Magnetic moments of LuFe9Ge2 (I41/amd)

The starting structure is that of ErCo9Si2 (I41/amd), with Co replaced by Fe, Er replaced by Lu, and Si replaced by Ge.

Method
VASP relaxed the atoms and the lattice in PBE, with PBE PAW potentials (Fe_pv, Ge_d, Lu_3), a 520 eV cutoff, Gaussian smearing of 0.1 eV and 5×5×5 k-points along the computed cell's own vectors. The spins are collinear and spin–orbit coupling is left out, so no moment has an orbital part. An atom's moment is the part within a sphere round it, so the atoms' moments needn't add up to the cell's. In a test, such moments on V to Ni lay typically 0.2 to 0.4 μB from measured ordered moments.

Computing times, on virtual CPUs of a shared Intel Xeon server
Method | k-points | Work | Runs | Total CPU time
PBE (VASP) | 5×5×5 | 1 cell of 24 atoms, relaxed | 2 | 2.9 h
A total includes any relaxation, mostly from another method's geometry, and further runs for band edges, spin states, other properties or references, whose cells and meshes can differ.

The PBE formation energy is against the pure elements, each relaxed by the same method, and has no fitted corrections. In a test on known compounds, such values lay typically 0.05 eV per atom from measured enthalpies, and over 0.18 in one case of ten. It doesn't show whether the crystal is stable against other compounds.

Structure
The crystal is tetragonal, I41/amd (No. 141, origin choice 1), with a = 10.060 Å, c = 6.286 Å. These and the sites are of the conventional cell, and the computed one has 24 atoms.

Element | Site | Position | Spin moment in PBE (μB)
Fe | 4a | 0, 0, 0 | 2.26
Fe | 32i | 0.2057, 0.1238, 0.1988 | 2.15
Ge | 8c | 0, 1/4, 0.1250 | −0.14
Lu | 4b | 0, 0, 1/2 | −0.29

Results
Property | Method and value
Net spin moment of the 24-atom cell | PBE gives 37.19 μB
Formation energy | PBE gives −0.117 eV/atom
Volume | PBE gives 13.25 Å³ per atom

In PBE the state given has parallel spins, and no gap or one of under 0.1 eV. Its spins started with sizes of 3 μB on Fe. The crystal was relaxed from a start with parallel spins. No other order was tried, so the true one is left open. The relaxation kept the symmetry of the atoms and their starting spins. Any distortions of under 0.02 Å were then averaged out.